Computed properties of Ti2ZrMoN4 (P-6m2)

This crystal was derived from Ti2NbMoN4 (P-6m2; itself made from MoN by substitution) by replacing Nb by Zr.

r2SCAN: meta-GGA DFT (our DFT code), gave the structure
HSE06: hybrid DFT (our DFT code), at the r2SCAN geometry
PBEsol: plane-wave DFT (our DFT code), relaxed for itself
HSE12+SOC: hybrid DFT (our DFT code), at the r2SCAN geometry

Computing times, on virtual CPUs of a shared AMD EPYC server
Method | k-points | One run
r2SCAN (our DFT code) | 15×15×4 | 60 s on 1 CPU
PBEsol (our DFT code) | 15×15×4 | 43 s on 1 CPU
r2SCAN+SOC (VASP) | 15×15×4 | not given
OFR2 (VASP) | 15×15×4 | not given
HSE06 (our DFT code) | 12×12×3 | 58 s on 4 CPUs
HSE12+SOC (our DFT code) | 12×12×3 | 2.9 min on 16 CPUs
One run is the wall time to compute the 8-atom cell from scratch, at fixed geometry with those k-points, plus any analysis of its bands, orbitals and charges, which differs between methods.

HSE06 tends to make a metal's bands too wide and its moments too large, so a GGA is often nearer to measurement. HSE12+SOC tends to make a metal's bands too wide and its moments too large, so a GGA is often nearer to measurement. HSE12 is a refit of the screened hybrid HSE06, with more exact exchange. The density of states is a broadened average over interpolated bands, and can be 20% or more from the value at the Fermi level itself.

Property | Method and value
Formation energy (eV/atom) | r2SCAN gives −1.308, PBEsol gives −1.322
Volume per atom (Å³) | r2SCAN gives 10.44, PBEsol gives 10.22
Bulk modulus (GPa) | PBEsol gives 287
Density of states at E_F (states/eV per atom) | r2SCAN gives 0.74, HSE06 gives 0.51, PBEsol gives 0.76, HSE12+SOC gives 0.37
Shear modulus (GPa) | PBEsol gives 153
Debye temperature from elasticity (K) | PBEsol gives 720
Highest phonon at Γ (cm⁻¹) | PBEsol gives 581

It has no band gap in r2SCAN. It has none in HSE06 or HSE12+SOC either.

At 0 K, r2SCAN finds no imaginary vibration in a supercell of 400 atoms.

The crystal is hexagonal (P-6m2). Its primitive cell in POSCAR format:
Ti2ZrMoN4
1.0
2.9624 0 0
-1.4812 2.5656 0
0 0 10.9941
N Ti Zr Mo
4 2 1 1
Direct
0.3333 0.6667 0.1401
0.6667 0.3333 0.3764
0.6667 0.3333 0.6236
0.3333 0.6667 0.8599
0 0 0.2535
0 0 0.7465
0 0 0
0 0 0.5